Relaxed structures: NbNi3

In NbNi3, one Nb atom in 8 was replaced by Fe, Mo or Ta. All runs used one cell of 32 atoms, in which the atoms and the lattice relaxed.

Fe substituting for Nb in NbNi3 (Pmmn), 1 in 8, spin-polarized, relaxed in PBEsol:
{"group": "Imm2", "cell": {"a": 8.331, "b": 10.088, "c": 8.944}, "sites": [["Fe", "2b", 0, 0.5, 0.6732], ["Nb", "2a", 0, 0, 0.1743], ["Nb", "2a", 0, 0, 0.6736], ["Nb", "2b", 0, 0.5, 0.1741], ["Nb", "8e", 0.2491, 0.2507, 0.3271], ["Ni", "4c", 0.245, 0.5, 0.8374], ["Ni", "4c", 0.2487, 0, 0.8421], ["Ni", "4d", 0, 0.1243, 0.4193], ["Ni", "4d", 0, 0.1245, 0.9211], ["Ni", "4d", 0, 0.2507, 0.1552], ["Ni", "4d", 0, 0.2524, 0.6595], ["Ni", "4d", 0, 0.3776, 0.9169], ["Ni", "4d", 0, 0.3784, 0.424], ["Ni", "8e", 0.2464, 0.3766, 0.5823], ["Ni", "8e", 0.2494, 0.1255, 0.5792]]}

Mo substituting for Nb in NbNi3 (Pmmn), 1 in 8, relaxed in PBEsol:
{"group": "Imm2", "cell": {"a": 8.393, "b": 10.073, "c": 8.963}, "sites": [["Mo", "2b", 0, 0.5, 0.6746], ["Nb", "2a", 0, 0, 0.1747], ["Nb", "2a", 0, 0, 0.674], ["Nb", "2b", 0, 0.5, 0.174], ["Nb", "8e", 0.2495, 0.2506, 0.3262], ["Ni", "4c", 0.2473, 0.5, 0.8381], ["Ni", "4c", 0.2489, 0, 0.8409], ["Ni", "4d", 0, 0.1248, 0.9216], ["Ni", "4d", 0, 0.1249, 0.4202], ["Ni", "4d", 0, 0.2503, 0.1587], ["Ni", "4d", 0, 0.2518, 0.6591], ["Ni", "4d", 0, 0.3761, 0.9185], ["Ni", "4d", 0, 0.3768, 0.4222], ["Ni", "8e", 0.2475, 0.3762, 0.5808], ["Ni", "8e", 0.2497, 0.1254, 0.5791]]}

Ta substituting for Nb in NbNi3 (Pmmn), 1 in 8, relaxed in PBEsol:
{"group": "Imm2", "cell": {"a": 8.389, "b": 10.095, "c": 8.993}, "sites": [["Nb", "2a", 0, 0, 0.1742], ["Nb", "2a", 0, 0, 0.6742], ["Nb", "2b", 0, 0.5, 0.1742], ["Nb", "8e", 0.25, 0.25, 0.8257], ["Ni", "4c", 0.2498, 0.5, 0.8415], ["Ni", "4c", 0.25, 0.5, 0.3415], ["Ni", "4d", 0, 0.1245, 0.4204], ["Ni", "4d", 0, 0.1246, 0.9204], ["Ni", "4d", 0, 0.2499, 0.6586], ["Ni", "4d", 0, 0.25, 0.1584], ["Ni", "4d", 0, 0.3754, 0.9204], ["Ni", "4d", 0, 0.3756, 0.4207], ["Ni", "8e", 0.2498, 0.3747, 0.5796], ["Ni", "8e", 0.25, 0.3745, 0.0795], ["Ta", "2b", 0, 0.5, 0.6744]]}
